Relaxed structures: Cs2Bi2O5

The amount of N in Cs2Bi2O5 was varied, by putting it in place of one O atom (site 5 of 5) in cells of 36, 18 and 9 atoms. In each cell the atoms and the lattice relaxed.

Cs2Bi2O5 (P1), relaxed in PBEsol:
9
Lattice="-5.8898 -0.1113 0.0199 2.9787 -5.8751 -0.4714 2.4772 1.9749 6.1134" pbc="T T T"
Cs -0.017 -3.673 1.44
O -1.389 -0.872 2.408
O 1.424 0 2.741
Bi 2.664 -1.615 3.516
O 2.512 -4.052 3.923
Bi -0.298 -0.149 4.005
O 0.955 -1.431 5.037
O -2.026 -0.875 5.09
Cs -3.323 1.798 6.027

Cs2Bi2O5 (P1), relaxed in r2SCAN:
9
Lattice="-5.9186 -0.1206 0.0435 2.9819 -5.6072 -0.1666 2.4757 1.564 6.1336" pbc="T T T"
Cs -0.002 -3.758 1.41
O -1.436 -0.839 2.504
O 1.44 -0.045 2.958
Bi 2.65 -1.776 3.547
Bi -0.312 -0.326 4.133
O 2.531 -4.101 4.749
O 0.945 -1.675 5.04
O -2.025 -1.198 5.141
Cs -3.409 1.401 6.066

Cs2Bi2O5 (P1), relaxed in HSE06:
9
Lattice="-5.8633 -0.1165 0.022 2.9596 -5.8116 -0.3201 2.4696 1.7888 6.258" pbc="T T T"
Cs 0.004 -3.824 1.347
O -1.398 -0.743 2.549
O 1.453 0.028 3.001
Bi 2.64 -1.661 3.574
Bi -0.298 -0.231 4.174
O 2.541 -4.226 4.612
O 0.92 -1.612 5.048
O -2.024 -1.076 5.156
Cs -3.338 1.6 6.151

N substituting for O (site 5 of 5) in Cs2Bi2O5 (P1), 5% N, spin-polarized, relaxed in PBEsol:
36
Lattice="6.3349 4.0142 -5.6971 0.4751 -7.8248 -6.7661 -8.4351 -2.1287 -6.241" pbc="T T T"
N -3.062 -7.023 -16.191
Bi -4.792 -7.592 -14.965
Bi -1.918 -6.112 -14.645
Bi -1.89 -1.678 -14.603
O -1.946 -4.122 -14.247
O -3.635 -6.746 -13.381
O -0.77 -0.674 -13.064
Cs 0.921 -4.032 -12.595
Cs -4.866 -4.081 -12.503
Cs -5.094 -7.656 -10.954
Cs -2.015 -1.707 -10.559
Cs 3.65 -1.653 -10.504
O -6.385 -4.82 -10.023
O -0.565 -4.81 -10.027
O 2.272 -4.175 -9.796
O -3.578 -3.894 -9.645
O 2.429 1.132 -9.496
O -0.675 1.796 -9.225
Bi -2.398 -5.566 -8.871
O -2.429 -7.953 -8.68
Bi 0.588 -4.093 -8.463
Bi -5.335 -4.022 -8.424
Bi 0.608 0.327 -8.304
O 0.541 -2.079 -8.2
O -5.564 -1.954 -8.113
Bi 3.558 1.888 -7.933
O -4.113 -5.329 -7.353
O 1.89 -5.266 -7.319
O -1.124 -4.791 -7.321
O 4.826 0.642 -6.874
O -1.046 0.594 -6.758
O 1.839 1.255 -6.799
Cs -2.365 -2.064 -6.321
Cs 0.41 0.344 -4.226
O -1.078 -2.061 -3.555
Cs -0.002 -0.035 -0.05

N substituting for O (site 5 of 5) in Cs2Bi2O5 (P1), 10% N, spin-polarized, relaxed in PBEsol:
18
Lattice="2.9594 5.8283 0.5915 -3.4171 1.9174 6.3347 5.5426 -3.6741 5.7695" pbc="T T T"
Cs 2.97 2.294 2.053
O 1.438 0.008 2.775
N 1.502 4.849 3.142
Bi 2.688 -1.474 3.719
O 5.661 2.033 4.255
Bi -0.203 4.24 4.347
O -0.392 2.067 4.422
Bi 2.644 5.793 4.675
O 3.979 -0.62 5.225
O 3.975 4.676 5.839
O 0.915 5.165 5.923
Cs -3.346 1.89 6.337
Cs 2.607 1.97 6.258
Cs 2.405 -1.503 7.815
O 1.075 1.153 8.846
O 3.933 1.748 8.995
Bi 2.27 1.911 10.375
O 3.601 0.759 11.513

N substituting for O (site 5 of 5) in Cs2Bi2O5 (P1), 20% N, spin-polarized, relaxed in PBEsol:
9
Lattice="-6.0231 -0.1504 -0.0339 2.9934 -5.4949 -0.5501 2.6045 1.9513 6.5017" pbc="T T T"
Cs -0.034 -3.457 1.464
N -1.538 -0.97 2.61
O 1.4 -0.209 2.751
O 2.555 -3.509 3.906
Bi 2.803 -1.378 3.882
Bi -0.307 -0.111 4.126
O 1.14 -1.1 5.316
O -1.971 -0.807 5.438
Cs -3.312 1.789 6.447

N substituting for O (site 5 of 5) in Cs2Bi2O5 (P1), 20% N, spin-polarized, relaxed in r2SCAN:
9
Lattice="-6.0393 -0.1358 -0.0008 3.0182 -5.5172 -0.5256 2.5722 1.8983 6.5268" pbc="T T T"
Cs -0.023 -3.491 1.492
N -1.575 -0.994 2.663
O 1.377 -0.255 2.796
Bi 2.789 -1.423 3.911
O 2.599 -3.565 3.974
Bi -0.326 -0.144 4.167
O 1.119 -1.141 5.339
O -1.994 -0.827 5.481
Cs -3.398 1.756 6.499

N substituting for O (site 5 of 5) in Cs2Bi2O5 (P1), 20% N, spin-polarized, relaxed in HSE06:
9
Lattice="-6.0139 -0.1583 -0.039 2.981 -5.4897 -0.5506 2.6078 1.9406 6.6728" pbc="T T T"
Cs -5.926 -0.165 -0.027
Cs -0.081 -3.47 1.479
N -1.541 -0.954 2.743
O 1.406 -0.246 2.889
O 2.642 -3.525 4.012
Bi 2.807 -1.384 4.003
Bi -0.302 -0.119 4.23
O 1.115 -1.116 5.396
O -1.981 -0.792 5.524
